Relaxed structures: Be12Pt

One point defect at a time was put into Be12Pt: Be vacancy (site 1 of 3); Be vacancy (site 2 of 3); C interstitial. The perfect cell has 52 atoms. Its lattice was held, and the atoms relaxed.

A neutral Be vacancy (site 1 of 3) in Be12Pt (I4/mmm), 52-atom cell, relaxed in PBE:
{"group": "Fmm2", "cell": {"a": 8.369, "b": 14.488, "c": 14.488}, "sites": [["Be", "4a", 0, 0, 0.1743], ["Be", "4a", 0, 0, 0.3252], ["Be", "4a", 0, 0, 0.6962], ["Be", "8b", 0.25, 0.25, 0.0751], ["Be", "8b", 0.25, 0.25, 0.4242], ["Be", "8c", 0, 0.1399, 0.2495], ["Be", "8c", 0, 0.1466, 0.7498], ["Be", "8c", 0, 0.174, 0.5001], ["Be", "8c", 0, 0.1744, 0.9987], ["Be", "8c", 0, 0.2496, 0.8635], ["Be", "8c", 0, 0.2499, 0.6357], ["Be", "8d", 0.2456, 0, 0.8871], ["Be", "8d", 0.2476, 0, 0.6128], ["Be", "16e", 0.1237, 0.1244, 0.8738], ["Be", "16e", 0.1241, 0.1242, 0.6256], ["Be", "16e", 0.1252, 0.1245, 0.1246], ["Be", "16e", 0.1257, 0.1243, 0.3743], ["Be", "16e", 0.249, 0.0763, 0.2496], ["Be", "16e", 0.2491, 0.1099, 0.9993], ["Pt", "4a", 0, 0, 0.0033], ["Pt", "4a", 0, 0, 0.4972], ["Pt", "8b", 0.25, 0.25, 0.2483]]}

A neutral Be vacancy (site 2 of 3) in Be12Pt (I4/mmm), 52-atom cell, relaxed in PBE:
{"group": "C2/m", "cell": {"a": 13.228, "b": 10.244, "c": 8.369, "beta": 129.25}, "sites": [["Be", "2b", 0, 0.5, 0], ["Be", "2c", 0, 0, 0.5], ["Be", "2d", 0, 0.5, 0.5], ["Be", "4e", 0.25, 0.25, 0], ["Be", "4f", 0.25, 0.25, 0.5], ["Be", "4i", 0.0009, 0.5, 0.7513], ["Be", "4i", 0.0059, 0, 0.2474], ["Be", "8j", 0.0747, 0.3218, 0.9549], ["Be", "8j", 0.0751, 0.1718, 0.7113], ["Be", "8j", 0.0755, 0.325, 0.4503], ["Be", "8j", 0.0771, 0.1737, 0.2053], ["Be", "8j", 0.1374, 0.1085, 0.0181], ["Be", "8j", 0.1381, 0.111, 0.5142], ["Be", "8j", 0.1385, 0.3876, 0.7642], ["Be", "8j", 0.1392, 0.3892, 0.2643], ["Be", "8j", 0.2495, 0.2511, 0.7493], ["Pt", "4i", 0.2475, 0.5, 0.1253], ["Pt", "4i", 0.2491, 0.5, 0.6235]]}

A neutral C interstitial in Be12Pt (I4/mmm), 52-atom cell, relaxed in PBE:
53
Lattice="-4.1845 -7.2438 0 -4.1845 0 -7.2438 4.1845 -7.2438 0" pbc="T T T"
Be -4.124 -11.887 -7.23
Be -2.079 -8.821 -7.233
Pt -8.231 -7.217 -7.217
Be -1.986 -5.562 -7.2
Be -6.219 -5.547 -7.178
Be -4.081 -4.637 -7.21
Pt -3.837 -6.932 -6.932
Be -1.938 -3.581 -6.18
Be -1.926 -10.818 -6.14
Be -1.986 -7.2 -5.562
Be -3.135 -8.98 -5.463
Be -6.219 -7.178 -5.547
Be -3.126 -1.729 -5.473
Be -5.243 -9.024 -5.398
Be -1.02 -9.038 -5.444
Be -5.099 -5.407 -5.407
Be -2.984 -5.357 -5.357
Be -0.901 -5.386 -5.386
Be -3.008 -12.583 -5.339
Be -4.086 -3.572 -5.255
Be -4.119 -10.807 -5.209
Be -4.081 -7.21 -4.637
Be 0.061 -7.23 -4.643
Pt -2.092 -10.906 -3.662
Be 0.032 -9.328 -3.687
Be -2.272 -8.315 -3.663
Be -1.926 -13.384 -3.575
Be -4.255 -9.246 -3.623
Be -1.938 -6.18 -3.581
Be -4.086 -5.255 -3.572
Be 0.066 -5.209 -3.564
Pt -2.009 -3.637 -3.637
Be -2.275 -1.042 -3.595
Be -4.261 -7.267 -2.52
Be -0.161 -7.31 -2.438
Be 0.032 -10.931 -2.084
Be -1.262 -9.3 -2.056
Be -0.07 -3.623 -2.002
Be -1.216 -1.879 -1.879
Be -1.02 -12.688 -1.794
Be -3.313 -9.073 -1.829
Be -1.058 -5.398 -1.781
Be 0.801 -8.982 -1.738
Be -3.126 -5.473 -1.729
Be 1.049 -5.463 -1.736
Be -2.118 -7.339 -1.623
Be 2.106 -7.233 -1.578
Be -2.272 -10.907 -1.072
Be -2.275 -3.595 -1.042
C -0.714 -8.181 -0.938
Be -0.161 -9.681 -0.066
Be -2.118 -8.867 -0.096
Be -0.077 -2.52 -0.023
